Relaxed structures: InGaAlP3

In InGaAlP3, every In atom was replaced by B, Sb or Tl. Each began in the structure of InGaAlP3, and the atoms and the lattice relaxed within its symmetry.

TlGaAlP3 (Imm2), held on the lattice of InGaAlP3, relaxed in PBEsol (VASP):
{"group": "Imm2", "cell": {"a": 3.948, "b": 3.956, "c": 16.809}, "sites": [["Al", "2a", 0, 0, 0.6717], ["Ga", "2a", 0, 0, 0.328], ["P", "2b", 0, 0.5, 0.25], ["P", "2b", 0, 0.5, 0.5956], ["P", "2b", 0, 0.5, 0.9048], ["Tl", "2a", 0, 0, 0.9998]]}
